Relaxed structures: SrLaRu2Si2

One point defect at a time was put into SrLaRu2Si2: Si vacancy (site 2 of 2); Ru-on-La antisite. The perfect cell has 24 atoms. Its lattice was held, and the atoms relaxed.

SrLaRu2Si2 (P4mm), relaxed in BEEF-vdW (VASP):
{"group": "P4mm", "cell": {"a": 4.293, "c": 7.262}, "sites": [["La", "1b", 0.5, 0.5, 0.6338], ["Ru", "2c", 0, 0.5, 0.3318], ["Si", "1a", 0, 0, 0.4906], ["Si", "1b", 0.5, 0.5, 0.1726], ["Sr", "1a", 0, 0, 0.0006]]}

A neutral Si vacancy (site 2 of 2) in SrLaRu2Si2 (P4mm), 24-atom cell, relaxed in r2SCAN (our DFT code):
{"group": "I4mm", "cell": {"a": 8.523, "c": 14.903}, "sites": [["La", "2a", 0, 0, 0.4406], ["La", "2a", 0, 0, 0.9414], ["La", "4b", 0, 0.5, 0.4408], ["Ru", "8d", 0, 0.2478, 0.0876], ["Ru", "8d", 0, 0.2539, 0.5791], ["Si", "2a", 0, 0, 0.1626], ["Si", "4b", 0, 0.5, 0.1564], ["Si", "8c", 0.2478, 0.2478, 0.0102], ["Sr", "8c", 0.2431, 0.2431, 0.7419]]}

A neutral Si vacancy (site 2 of 2) in SrLaRu2Si2 (P4mm), 24-atom cell, relaxed in PBEsol (our DFT code):
{"group": "I4mm", "cell": {"a": 8.469, "c": 14.38}, "sites": [["La", "2a", 0, 0, 0.4366], ["La", "2a", 0, 0, 0.9384], ["La", "4b", 0, 0.5, 0.4375], ["Ru", "8d", 0, 0.2477, 0.0872], ["Ru", "8d", 0, 0.2521, 0.58], ["Si", "2a", 0, 0, 0.1666], ["Si", "4b", 0, 0.5, 0.1602], ["Si", "8c", 0.2482, 0.2482, 0.0063], ["Sr", "8c", 0.2438, 0.2438, 0.7458]]}

A neutral Si vacancy (site 2 of 2) in SrLaRu2Si2 (P4mm), 24-atom cell, relaxed in BEEF-vdW (VASP):
{"group": "I4mm", "cell": {"a": 8.587, "c": 14.524}, "sites": [["La", "2a", 0, 0, 0.4358], ["La", "2a", 0, 0, 0.9387], ["La", "4b", 0, 0.5, 0.4373], ["Ru", "8d", 0, 0.2477, 0.0877], ["Ru", "8d", 0, 0.2539, 0.5794], ["Si", "2a", 0, 0, 0.167], ["Si", "4b", 0, 0.5, 0.1609], ["Si", "8c", 0.248, 0.248, 0.006], ["Sr", "8c", 0.2435, 0.2435, 0.746]]}

A neutral Si vacancy (site 2 of 2) in SrLaRu2Si2 (P4mm), 24-atom cell, relaxed in r2SCAN+SOC (our DFT code):
{"group": "I4mm", "cell": {"a": 8.525, "c": 14.882}, "sites": [["La", "2a", 0, 0, 0.4404], ["La", "2a", 0, 0, 0.9413], ["La", "4b", 0, 0.5, 0.4406], ["Ru", "8d", 0, 0.2477, 0.0876], ["Ru", "8d", 0, 0.2538, 0.5791], ["Si", "2a", 0, 0, 0.1631], ["Si", "4b", 0, 0.5, 0.1565], ["Si", "8c", 0.2478, 0.2478, 0.0101], ["Sr", "8c", 0.2431, 0.2431, 0.7421]]}

A neutral Ru-on-La antisite in SrLaRu2Si2 (P4mm), 24-atom cell, relaxed in r2SCAN (our DFT code):
{"group": "I4mm", "cell": {"a": 8.523, "c": 14.903}, "sites": [["La", "2a", 0, 0, 0.9324], ["La", "4b", 0, 0.5, 0.4355], ["Ru", "2a", 0, 0, 0.4706], ["Ru", "8d", 0, 0.2452, 0.5934], ["Ru", "8d", 0, 0.2524, 0.0716], ["Si", "2a", 0, 0, 0.1392], ["Si", "2a", 0, 0, 0.6766], ["Si", "4b", 0, 0.5, 0.1583], ["Si", "8c", 0.2298, 0.2298, 0.5043], ["Sr", "8c", 0.2376, 0.2376, 0.2486]]}

A neutral Ru-on-La antisite in SrLaRu2Si2 (P4mm), 24-atom cell, relaxed in PBEsol (our DFT code):
{"group": "I4mm", "cell": {"a": 8.469, "c": 14.38}, "sites": [["La", "2a", 0, 0, 0.9277], ["La", "4b", 0, 0.5, 0.4321], ["Ru", "2a", 0, 0, 0.466], ["Ru", "8d", 0, 0.2444, 0.5954], ["Ru", "8d", 0, 0.2528, 0.0702], ["Si", "2a", 0, 0, 0.1411], ["Si", "2a", 0, 0, 0.6827], ["Si", "4b", 0, 0.5, 0.1608], ["Si", "8c", 0.2278, 0.2278, 0.501], ["Sr", "8c", 0.2352, 0.2352, 0.252]]}

A neutral Ru-on-La antisite in SrLaRu2Si2 (P4mm), 24-atom cell, relaxed in BEEF-vdW (VASP):
{"group": "I4mm", "cell": {"a": 8.587, "c": 14.524}, "sites": [["La", "2a", 0, 0, 0.9282], ["La", "4b", 0, 0.5, 0.4325], ["Ru", "2a", 0, 0, 0.4639], ["Ru", "8d", 0, 0.245, 0.5942], ["Ru", "8d", 0, 0.2523, 0.0716], ["Si", "2a", 0, 0, 0.1422], ["Si", "2a", 0, 0, 0.6809], ["Si", "4b", 0, 0.5, 0.1619], ["Si", "8c", 0.2292, 0.2292, 0.5007], ["Sr", "8c", 0.2359, 0.2359, 0.2518]]}

A neutral Ru-on-La antisite in SrLaRu2Si2 (P4mm), 24-atom cell, relaxed in r2SCAN+SOC (our DFT code):
{"group": "I4mm", "cell": {"a": 8.525, "c": 14.882}, "sites": [["La", "2a", 0, 0, 0.9323], ["La", "4b", 0, 0.5, 0.4353], ["Ru", "2a", 0, 0, 0.4705], ["Ru", "8d", 0, 0.2454, 0.5931], ["Ru", "8d", 0, 0.2524, 0.0718], ["Si", "2a", 0, 0, 0.1395], ["Si", "2a", 0, 0, 0.6762], ["Si", "4b", 0, 0.5, 0.1587], ["Si", "8c", 0.2304, 0.2304, 0.5042], ["Sr", "8c", 0.2376, 0.2376, 0.2487]]}
